Cubic Zn5Pb3Si4 from first principles

Zn5Pb3Si4 was built from Mg2Si (Fm-3m) by replacing Mg by Zn, then replacing 37.5% of the Zn by Pb in an ordered pattern.

How was it computed?
Structure relaxed by r2SCAN in the program VASP. Relaxed separately: PBEsol (VASP) and TM (VASP).

Computing times, on virtual CPUs of a shared Intel Xeon server
Method | k-points | One run
r2SCAN (VASP) | 5×5×5 | not given
r2SCAN (GPAW) | 5×5×5 | 20 min on 8 CPUs
PBEsol (VASP) | 5×5×5 | not given
rSCAN (GPAW) | 5×5×5 | 10 min on 2 CPUs
TM (VASP) | 5×5×5 | not given
HSE06 (VASP) | 3×3×3 | not given
One run is the wall time to compute the 12-atom cell from scratch, at fixed geometry with those k-points, plus any analysis of its bands, orbitals and charges, which differs between methods.

A machine-learned potential finds that this structure, once disturbed, distorts and gains at least 41 meV per atom. TM is Tao and Mo's meta-GGA, which comes from an expansion of the density matrix. The density of states is a broadened average over interpolated bands, and can be 20% or more from the value at the Fermi level itself.

Where are the atoms?
data_Zn5Pb3Si4
_symmetry_space_group_name_H-M 'P-43m'
_symmetry_Int_Tables_number 215
_cell_length_a 6.399
_cell_length_b 6.399
_cell_length_c 6.399
_cell_angle_alpha 90
_cell_angle_beta 90
_cell_angle_gamma 90
loop_
_atom_site_label
_atom_site_fract_x
_atom_site_fract_y
_atom_site_fract_z
Zn1 0 0.5 0.5
Zn2 0 0 0
Pb1 0 0 0.5
Zn3 0.5 0.5 0.5
Si1 0.2733 0.2733 0.2733

What does the calculation predict?
Property | Method and value
Formation energy (eV/atom) | r2SCAN gives 0.376, PBEsol gives 0.337, TM gives 0.385
Volume per atom (Å³) | r2SCAN gives 21.83, PBEsol gives 21.36, TM gives 21.08
Density of states within 0.4 eV of E_F (states/eV per atom) | r2SCAN gives 0.33, PBEsol gives 0.36, TM gives 0.36

It has no band gap in r2SCAN.

What is known of its stability?
At 0 K, PBEsol finds it unstable, with imaginary vibration at the zone centre (down to 55i cm⁻¹). In r2SCAN it is unstable against its elements.